Relaxed structures: NbNi2

Films of NbNi2 were cut with (001), (100) or (110) faces. Each has the bulk's composition, and bare surfaces. Indices refer to the conventional cell of the ordered crystal (Cmcm). The in-plane lattice was held at the bulk's, and all atoms relaxed.

NbNi2 (Cmcm), relaxed in PBEsol:
{"group": "Cmcm", "cell": {"a": 7.779, "b": 4.466, "c": 4.417}, "sites": [["Nb", "4c", 0, 0.2353, 0.75], ["Ni", "8g", 0.168, 0.2815, 0.25]]}

The (001) surface of NbNi2 (Cmcm), 11.0 Å film, relaxed in PBEsol:
15
Lattice="4.4658 0 0 -2.2329 3.8892 0 0 0 21.8354" pbc="T T F"
Nb 1.098 0 6.475
Ni 3.335 1.279 6.602
Ni 1.102 2.61 6.602
Nb 3.317 0 8.698
Ni 1.076 1.267 8.678
Ni -1.157 2.622 8.678
Nb 1.101 0 10.918
Ni 3.344 1.309 10.918
Ni 1.111 2.581 10.918
Nb 3.317 0 13.137
Ni 1.076 1.267 13.157
Ni -1.157 2.622 13.157
Ni 3.335 1.279 15.233
Ni 1.102 2.61 15.233
Nb 1.098 0 15.36

The (100) surface of NbNi2 (Cmcm), 7.8 Å film, relaxed in PBEsol:
12
Lattice="4.4658 0 0 0 4.4174 0 0 0 19.5029" pbc="T T F"
Ni 1.087 1.104 6.589
Ni 3.379 3.313 6.589
Nb 3.326 1.104 7.8
Nb 1.14 3.313 7.8
Ni 1.032 1.104 9.143
Ni 3.433 3.313 9.143
Ni 3.265 1.104 10.36
Ni 1.201 3.313 10.36
Nb 1.093 1.104 11.703
Nb 3.373 3.313 11.703
Ni 3.32 1.104 12.914
Ni 1.146 3.313 12.914

The (110) surface of NbNi2 (Cmcm), 7.7 Å film, relaxed in PBEsol:
12
Lattice="4.4174 0 0 0 4.4846 0 0 0 19.8663" pbc="T T F"
Ni 3.313 2.669 6.699
Nb 1.104 4.01 6.993
Ni 3.313 0.484 7.869
Ni 1.104 1.795 8.112
Nb 3.313 2.788 9.019
Ni 1.104 4.06 9.388
Ni 3.313 0.463 10.478
Nb 1.104 1.734 10.847
Ni 3.313 2.727 11.754
Ni 1.104 4.038 11.997
Nb 3.313 0.512 12.874
Ni 1.104 1.853 13.167
